Relaxed structures: Pb2SnO4

Biaxial strain was applied to Pb2SnO4 in the (100) plane. Positive strain is tensile. Indices refer to the conventional cell of the ordered crystal (P42/mbc). The atoms and the rest of the lattice relaxed, so that the only stress is the imposed one.

Pb2SnO4 (P42/mbc), -2.4% biaxial strain in the (100) plane, relaxed in PBE (VASP):
{"group": "Pbam", "cell": {"a": 8.709, "b": 9.211, "c": 6.325}, "sites": [["O", "4g", 0.1288, 0.4064, 0], ["O", "4h", 0.1003, 0.3802, 0.5], ["O", "8i", 0.1657, 0.6638, 0.2498], ["Pb", "4g", 0.1549, 0.1516, 0], ["Pb", "4h", 0.1337, 0.8312, 0.5], ["Sn", "4f", 0, 0.5, 0.2495]]}

Pb2SnO4 (P42/mbc), -1.2% biaxial strain in the (100) plane, relaxed in PBE (VASP):
{"group": "Pbam", "cell": {"a": 8.816, "b": 9.07, "c": 6.403}, "sites": [["O", "4g", 0.1261, 0.4055, 0], ["O", "4h", 0.098, 0.3785, 0.5], ["O", "8i", 0.1653, 0.6644, 0.2499], ["Pb", "4g", 0.1594, 0.1476, 0], ["Pb", "4h", 0.1384, 0.8336, 0.5], ["Sn", "4f", 0, 0.5, 0.2497]]}

Pb2SnO4 (P42/mbc), +1.2% biaxial strain in the (100) plane, relaxed in PBE (VASP):
{"group": "Pbam", "cell": {"a": 8.765, "b": 9.031, "c": 6.559}, "sites": [["O", "4g", 0.0973, 0.6206, 0], ["O", "4h", 0.1258, 0.5934, 0.5], ["O", "8i", 0.1653, 0.335, 0.2502], ["Pb", "4g", 0.1378, 0.1679, 0], ["Pb", "4h", 0.1611, 0.8522, 0.5], ["Sn", "4f", 0, 0.5, 0.2503]]}

Pb2SnO4 (P42/mbc), +2.4% biaxial strain in the (100) plane, relaxed in PBE (VASP):
{"group": "Pbam", "cell": {"a": 8.597, "b": 9.138, "c": 6.636}, "sites": [["O", "4g", 0.0994, 0.6177, 0], ["O", "4h", 0.1284, 0.591, 0.5], ["O", "8i", 0.1654, 0.3347, 0.2505], ["Pb", "4g", 0.1317, 0.172, 0], ["Pb", "4h", 0.1582, 0.8473, 0.5], ["Sn", "4f", 0, 0.5, 0.2506]]}

Pb2SnO4 (P42/mbc), +2.4% biaxial strain in the (100) plane, other dimensions held, relaxed in PBE (VASP):
{"group": "Pbam", "cell": {"a": 8.924, "b": 9.138, "c": 6.636}, "sites": [["O", "4g", 0.096, 0.6189, 0], ["O", "4h", 0.1223, 0.5934, 0.5], ["O", "8i", 0.1638, 0.3368, 0.2502], ["Pb", "4g", 0.1423, 0.172, 0], ["Pb", "4h", 0.1664, 0.8501, 0.5], ["Sn", "4f", 0, 0.5, 0.2502]]}
